Crystal record: Y2Cl3Br3 (Pm)

Y2Cl3Br3 was modelled from La2Cl3Br3 (Pm; itself made from LaBr3 by substitution) by replacing La by Y.

Structure relaxed by PBEsol in the program VASP. Also run on that structure: the hybrid HSE06 (VASP). Relaxed separately: the machine-learned potential PET-MAD-S 1.6.

Computing times, on virtual CPUs of a shared server
Method | k-points | One run
PBEsol (VASP) | 4×6×4 | 2.4 min on 2 CPUs
HSE06 (VASP) | 2×3×2 | 6 min on 2 CPUs
PET-MAD-S 1.6 | n/a | under 1 s on 1 CPU
One run is the wall time to compute the 8-atom cell from scratch, at fixed geometry with those k-points, plus any analysis of its bands, orbitals and charges, which differs between methods.

The cell's proportions changed by 35% as it relaxed. The formation energy's elemental references include the Br2 molecule.

Monoclinic, Pm (No. 6), with a = 7.645 Å, b = 3.819 Å, c = 8.106 Å, β = 109.3°
Cl 1b (0.898, 1/2, 0.596), 1b (0.436, 1/2, 0.332), 1a (0.106, 0, 0.393)
Br 1a (0.583, 0, 0.690), 1a (0.247, 0, 0.867), 1b (0.739, 1/2, 0.128)
Y 1a (0.707, 0, 0.372), 1b (0.284, 1/2, 0.623)

Property | PBEsol | HSE06 | PET-MAD-S 1.6
Band gap (eV) | 3.25 | 4.53 | n/a
Formation energy (eV/atom) | −2.199 | n/a | −2.449
Volume per atom (Å³) | 27.93 | n/a | 28.88
Bulk modulus (GPa) | n/a | n/a | 16

In PBEsol the gap is direct; the valence edge is mainly Br p; the conduction edge is mainly Y d.

At 0 K, PET-MAD-S 1.6 finds no imaginary vibration in a supercell of 64 atoms.